Relaxed structures: W3MoRu2

Hydrostatic pressure was applied to W3MoRu2. The atoms and the lattice relaxed at each pressure.

W3MoRu2 (Amm2), unstable to distortion according to a learned potential, relaxed in PBEsol (VASP):
{"group": "Amm2", "cell": {"a": 3.868, "b": 3.871, "c": 12.008}, "sites": [["Mo", "2a", 0, 0, 0.3414], ["Ru", "2a", 0, 0, 0.9976], ["Ru", "2b", 0.5, 0, 0.8357], ["W", "2a", 0, 0, 0.6632], ["W", "2b", 0.5, 0, 0.1707], ["W", "2b", 0.5, 0, 0.4913]]}

W3MoRu2 (Amm2), unstable to distortion according to a learned potential, relaxed in SCAN (VASP):
{"group": "Amm2", "cell": {"a": 3.858, "b": 3.867, "c": 12.068}, "sites": [["Mo", "2a", 0, 0, 0.3422], ["Ru", "2a", 0, 0, 0.9984], ["Ru", "2b", 0.5, 0, 0.8353], ["W", "2a", 0, 0, 0.6623], ["W", "2b", 0.5, 0, 0.1711], ["W", "2b", 0.5, 0, 0.4906]]}

W3MoRu2 (Amm2), at 4 GPa, relaxed in PBEsol (VASP):
{"group": "Amm2", "cell": {"a": 3.85, "b": 3.857, "c": 11.954}, "sites": [["Mo", "2a", 0, 0, 0.3412], ["Ru", "2a", 0, 0, 0.9976], ["Ru", "2b", 0.5, 0, 0.8357], ["W", "2a", 0, 0, 0.6633], ["W", "2b", 0.5, 0, 0.1707], ["W", "2b", 0.5, 0, 0.4915]]}

W3MoRu2 (Amm2), at 8 GPa, relaxed in PBEsol (VASP):
{"group": "Amm2", "cell": {"a": 3.835, "b": 3.843, "c": 11.905}, "sites": [["Mo", "2a", 0, 0, 0.3411], ["Ru", "2a", 0, 0, 0.9976], ["Ru", "2b", 0.5, 0, 0.8356], ["W", "2a", 0, 0, 0.6634], ["W", "2b", 0.5, 0, 0.1707], ["W", "2b", 0.5, 0, 0.4916]]}

W3MoRu2 (Amm2), at 16 GPa, relaxed in PBEsol (VASP):
{"group": "Amm2", "cell": {"a": 3.806, "b": 3.817, "c": 11.815}, "sites": [["Mo", "2a", 0, 0, 0.3408], ["Ru", "2a", 0, 0, 0.9976], ["Ru", "2b", 0.5, 0, 0.8356], ["W", "2a", 0, 0, 0.6635], ["W", "2b", 0.5, 0, 0.1706], ["W", "2b", 0.5, 0, 0.4919]]}

W3MoRu2 (Amm2), at 16 GPa, relaxed in SCAN (VASP):
{"group": "Amm2", "cell": {"a": 3.808, "b": 3.809, "c": 11.855}, "sites": [["Mo", "2a", 0, 0, 0.3413], ["Ru", "2a", 0, 0, 0.9981], ["Ru", "2b", 0.5, 0, 0.8355], ["W", "2a", 0, 0, 0.6629], ["W", "2b", 0.5, 0, 0.1708], ["W", "2b", 0.5, 0, 0.4915]]}
